Relaxed structures: CoPt6Ni5

One point defect at a time was put into CoPt6Ni5: Co vacancy; Pt vacancy (next to 2 Co, 6 Ni and 4 Pt). The perfect cell has 48 atoms. Its lattice was held, and the atoms relaxed.

CoPt6Ni5 (P4/mmm), spin-polarized, relaxed in PBEsol:
{"group": "P4/mmm", "cell": {"a": 3.787, "c": 10.774}, "sites": [["Co", "1b", 0, 0, 0.5], ["Ni", "1d", 0.5, 0.5, 0.5], ["Ni", "2g", 0, 0, 0.1652], ["Ni", "2h", 0.5, 0.5, 0.1671], ["Pt", "2f", 0, 0.5, 0], ["Pt", "4i", 0, 0.5, 0.3334]]}

A neutral Co vacancy in CoPt6Ni5 (P4/mmm), 48-atom cell, spin-polarized, relaxed in PBEsol:
{"group": "I4/mmm", "cell": {"a": 7.573, "c": 21.548}, "sites": [["Co", "2b", 0, 0, 0.5], ["Co", "4c", 0, 0.5, 0], ["Ni", "4e", 0, 0, 0.1662], ["Ni", "4e", 0, 0, 0.3325], ["Ni", "8g", 0, 0.5, 0.1667], ["Ni", "8h", 0.2483, 0.2483, 0.5], ["Ni", "16m", 0.2493, 0.2493, 0.1661], ["Pt", "16n", 0, 0.2476, 0.0817], ["Pt", "16n", 0, 0.2502, 0.2497], ["Pt", "16n", 0, 0.2505, 0.4167]]}

A neutral Co vacancy in CoPt6Ni5 (P4/mmm), 48-atom cell, spin-polarized, relaxed in r2SCAN:
{"group": "I4/mmm", "cell": {"a": 7.656, "c": 21.587}, "sites": [["Co", "2b", 0, 0, 0.5], ["Co", "4c", 0, 0.5, 0], ["Ni", "4e", 0, 0, 0.167], ["Ni", "4e", 0, 0, 0.3329], ["Ni", "8g", 0, 0.5, 0.1666], ["Ni", "8h", 0.2488, 0.2488, 0], ["Ni", "16m", 0.2497, 0.2497, 0.1662], ["Pt", "16n", 0, 0.2478, 0.0824], ["Pt", "16n", 0, 0.2501, 0.4164], ["Pt", "16n", 0, 0.2502, 0.2494]]}

A neutral Pt vacancy (next to 2 Co, 6 Ni and 4 Pt) in CoPt6Ni5 (P4/mmm), 48-atom cell, spin-polarized, relaxed in PBEsol:
{"group": "Imm2", "cell": {"a": 7.573, "b": 7.573, "c": 21.548}, "sites": [["Co", "4c", 0.2444, 0.5, 0.4979], ["Co", "4c", 0.2495, 0.5, 0.9996], ["Ni", "4c", 0.2432, 0.5, 0.3345], ["Ni", "4c", 0.2489, 0, 0.6677], ["Ni", "4c", 0.249, 0, 0.3333], ["Ni", "4c", 0.2494, 0, 0.1669], ["Ni", "4d", 0, 0.2484, 0.1667], ["Ni", "4d", 0, 0.2497, 0.8341], ["Ni", "4d", 0, 0.2503, 0.6663], ["Ni", "4d", 0, 0.2512, 0.9993], ["Ni", "4d", 0, 0.2548, 0.4985], ["Ni", "4d", 0, 0.2555, 0.3354], ["Pt", "2a", 0, 0, 0.0816], ["Pt", "2a", 0, 0, 0.2504], ["Pt", "2a", 0, 0, 0.417], ["Pt", "2a", 0, 0, 0.5829], ["Pt", "2a", 0, 0, 0.7508], ["Pt", "2a", 0, 0, 0.9165], ["Pt", "2b", 0, 0.5, 0.0838], ["Pt", "2b", 0, 0.5, 0.2507], ["Pt", "2b", 0, 0.5, 0.5822], ["Pt", "2b", 0, 0.5, 0.7503], ["Pt", "2b", 0, 0.5, 0.9166], ["Pt", "8e", 0.2448, 0.2555, 0.4168], ["Pt", "8e", 0.2497, 0.2501, 0.5826], ["Pt", "8e", 0.2498, 0.2502, 0.2506]]}

A neutral Pt vacancy (next to 2 Co, 6 Ni and 4 Pt) in CoPt6Ni5 (P4/mmm), 48-atom cell, spin-polarized, relaxed in r2SCAN:
{"group": "Imm2", "cell": {"a": 7.656, "b": 7.656, "c": 21.587}, "sites": [["Co", "4c", 0.2428, 0.5, 0.4969], ["Co", "4c", 0.25, 0.5, 0.9998], ["Ni", "4c", 0.2425, 0.5, 0.3354], ["Ni", "4c", 0.2491, 0, 0.3331], ["Ni", "4c", 0.2495, 0, 0.1669], ["Ni", "4c", 0.2499, 0.5, 0.1676], ["Ni", "4d", 0, 0.2487, 0.167], ["Ni", "4d", 0, 0.249, 0.8336], ["Ni", "4d", 0, 0.2505, 0.6662], ["Ni", "4d", 0, 0.2511, 0.4984], ["Ni", "4d", 0, 0.2512, 0.9998], ["Ni", "4d", 0, 0.2568, 0.3358], ["Pt", "2a", 0, 0, 0.0811], ["Pt", "2a", 0, 0, 0.2487], ["Pt", "2a", 0, 0, 0.4153], ["Pt", "2a", 0, 0, 0.583], ["Pt", "2a", 0, 0, 0.7487], ["Pt", "2a", 0, 0, 0.9151], ["Pt", "2b", 0, 0.5, 0.0857], ["Pt", "2b", 0, 0.5, 0.2535], ["Pt", "2b", 0, 0.5, 0.5817], ["Pt", "2b", 0, 0.5, 0.7516], ["Pt", "2b", 0, 0.5, 0.9174], ["Pt", "8e", 0.2465, 0.2532, 0.417], ["Pt", "8e", 0.2497, 0.2505, 0.5828], ["Pt", "8e", 0.2499, 0.2499, 0.7504]]}
